Computed properties of CdSb2 (P43212)

CdSb2 was modelled from CdP2 (P43212) by replacing P by Sb.

Method
The geometry is from r2SCAN (our DFT code, 500 eV cutoff) under symmetry constraints. Values from the hybrid HSE06 (our DFT code) and PBEsol (our DFT code) follow a separate relaxation.

Computing times, on virtual CPUs of a shared AMD EPYC server
Method | k-points | One run
r2SCAN (our DFT code) | 3×3×1 | 54 s on 4 CPUs
PBEsol (our DFT code) | 3×3×1 | 43 s on 2 CPUs
r2SCAN+D3(BJ) (our DFT code) | 3×3×1 | 48 s on 4 CPUs
HSE06 (our DFT code) | 3×3×1 | 80 s on 6 CPUs
HSE12+SOC (our DFT code) | 3×3×1 | 6 min on 16 CPUs
One run is the wall time to compute the 24-atom cell from scratch, at fixed geometry with those k-points, plus any analysis of its bands, orbitals and charges, which differs between methods. Semilocal runs correct the energies, forces and stresses of HSE06 (our DFT code) and HSE12+SOC (our DFT code) for a coarse k-mesh, and a single run's time leaves them out.

Spin-orbit coupling is left out of the properties listed below, though the crystal holds Sb. The HSE06 k-mesh is coarse, which can put its gap about 0.05 eV off.

Structure
data_CdSb2
_symmetry_space_group_name_H-M 'P43212'
_symmetry_Int_Tables_number 96
_cell_length_a 6.216
_cell_length_b 6.216
_cell_length_c 22.362
_cell_angle_alpha 90
_cell_angle_beta 90
_cell_angle_gamma 90
loop_
_atom_site_label
_atom_site_fract_x
_atom_site_fract_y
_atom_site_fract_z
Sb1 0.4797 0.4933 0.1231
Sb2 0.3282 0.1902 0.3041
Cd1 0.1397 0.3548 0.1987

Cd has 4 Sb at 2.82 to 2.87 Å.

Stability
At 0 K, r2SCAN finds a vibration that is very soft or unstable, though PBEsol in the program VASP finds no imaginary vibration at the zone centre.

Properties
Band gap (eV): r2SCAN gives 0.85, HSE06 gives 1.16, PBEsol gives 0.56
Formation energy (eV/atom): r2SCAN gives −0.068, HSE06 gives −0.093, PBEsol gives 0.043
Volume per atom (Å³): r2SCAN gives 36.00, HSE06 gives 35.98, PBEsol gives 35.04
Bulk modulus (GPa): HSE06 gives 37, PBEsol gives 38
Harmonic-mean electron mass (m_e): r2SCAN gives 0.115, HSE06 gives 0.122, PBEsol gives 0.095
Harmonic-mean hole mass (m_e): r2SCAN gives 0.40, HSE06 gives 0.41, PBEsol gives 0.36

In r2SCAN the gap is nearly direct; the valence edge is mainly Sb p; the conduction edge is mainly Sb p, Sb s and Cd s.